Relaxed structures: ZnS

A uniaxial stress strained ZnS along [0001]. Positive strain is tensile. The atoms and the rest of the lattice relaxed, so that the only stress is the imposed one.

ZnS (P63mc), +1% uniaxial strain along [0001], relaxed in PBEsol (VASP):
{"group": "P6_3mc", "cell": {"a": 3.777, "c": 12.521}, "sites": [["S", "2a", 0, 0, 0.1867], ["S", "2b", "1/3", "2/3", 0.437], ["Zn", "2a", 0, 0, 0.0007], ["Zn", "2b", "1/3", "2/3", 0.2506]]}

ZnS (P63mc), +2% uniaxial strain along [0001], relaxed in PBEsol (VASP):
{"group": "P6_3mc", "cell": {"a": 3.768, "c": 12.645}, "sites": [["S", "2a", 0, 0, 0.1862], ["S", "2b", "1/3", "2/3", 0.4365], ["Zn", "2a", 0, 0, 0.0012], ["Zn", "2b", "1/3", "2/3", 0.2511]]}

ZnS (P63mc), +2% uniaxial strain along [0001], other dimensions held, relaxed in PBEsol (VASP):
{"group": "P6_3mc", "cell": {"a": 3.787, "c": 12.645}, "sites": [["S", "2a", 0, 0, 0.1864], ["S", "2b", "1/3", "2/3", 0.4367], ["Zn", "2a", 0, 0, 0.001], ["Zn", "2b", "1/3", "2/3", 0.2509]]}
